Relaxed structures: Cu2InAlO4

In Cu2InAlO4, every In atom was replaced by Sc or Ga. Each began in the structure of Cu2InAlO4, and the atoms and the lattice relaxed within its symmetry.

Cu2InAlO4 (C2/m), relaxed in PBE+U (SIESTA):
{"group": "C2/m", "cell": {"a": 11.757, "b": 3.102, "c": 5.503, "beta": 98.27}, "sites": [["Al", "2b", 0, 0.5, 0], ["Cu", "4i", 0.2479, 0, 0.2124], ["In", "2c", 0, 0, 0.5], ["O", "4i", 0.0863, 0, 0.1671], ["O", "4i", 0.0897, 0.5, 0.7319]]}

Cu2ScAlO4 (C2/m), relaxed in r2SCAN (VASP):
{"group": "C2/m", "cell": {"a": 11.461, "b": 3.03, "c": 5.301, "beta": 98.57}, "sites": [["Al", "2b", 0, 0.5, 0], ["Cu", "4i", 0.2495, 0, 0.2245], ["O", "4i", 0.0868, 0, 0.173], ["O", "4i", 0.0875, 0.5, 0.7229], ["Sc", "2c", 0, 0, 0.5]]}

Cu2ScAlO4 (C2/m), relaxed in PBE+U (SIESTA):
{"group": "C2/m", "cell": {"a": 11.641, "b": 3.062, "c": 5.337, "beta": 98.58}, "sites": [["Al", "2b", 0, 0.5, 0], ["Cu", "4i", 0.2495, 0, 0.2252], ["O", "4i", 0.0863, 0, 0.175], ["O", "4i", 0.0869, 0.5, 0.7188], ["Sc", "2c", 0, 0, 0.5]]}

Cu2GaAlO4 (C2/m), relaxed in r2SCAN (VASP):
{"group": "C2/m", "cell": {"a": 11.511, "b": 2.906, "c": 5.05, "beta": 98.38}, "sites": [["Al", "2b", 0, 0.5, 0], ["Cu", "4i", 0.2494, 0, 0.2417], ["Ga", "2c", 0, 0, 0.5], ["O", "4i", 0.086, 0, 0.1852], ["O", "4i", 0.0872, 0.5, 0.7064]]}

Cu2GaAlO4 (C2/m), relaxed in PBE+U (SIESTA):
{"group": "C2/m", "cell": {"a": 11.695, "b": 2.951, "c": 5.131, "beta": 98.44}, "sites": [["Al", "2b", 0, 0.5, 0], ["Cu", "4i", 0.2492, 0, 0.2433], ["Ga", "2c", 0, 0, 0.5], ["O", "4i", 0.0859, 0, 0.1846], ["O", "4i", 0.0871, 0.5, 0.7072]]}

Cu2ScAlO4 (C2/m), held on the lattice of Cu2InAlO4, relaxed in r2SCAN (VASP):
{"group": "C2/m", "cell": {"a": 11.552, "b": 3.053, "c": 5.419, "beta": 98.18}, "sites": [["Al", "2b", 0, 0.5, 0], ["Cu", "4i", 0.2496, 0, 0.2197], ["O", "4i", 0.0865, 0, 0.1715], ["O", "4i", 0.0869, 0.5, 0.7215], ["Sc", "2c", 0, 0, 0.5]]}

Cu2ScAlO4 (C2/m), held on the lattice of Cu2InAlO4, relaxed in PBE+U (SIESTA):
{"group": "C2/m", "cell": {"a": 11.757, "b": 3.102, "c": 5.503, "beta": 98.28}, "sites": [["Al", "2b", 0, 0.5, 0], ["Cu", "4i", 0.2498, 0, 0.2194], ["O", "4i", 0.0856, 0.5, 0.7167], ["O", "4i", 0.0859, 0, 0.1734], ["Sc", "2c", 0, 0, 0.5]]}
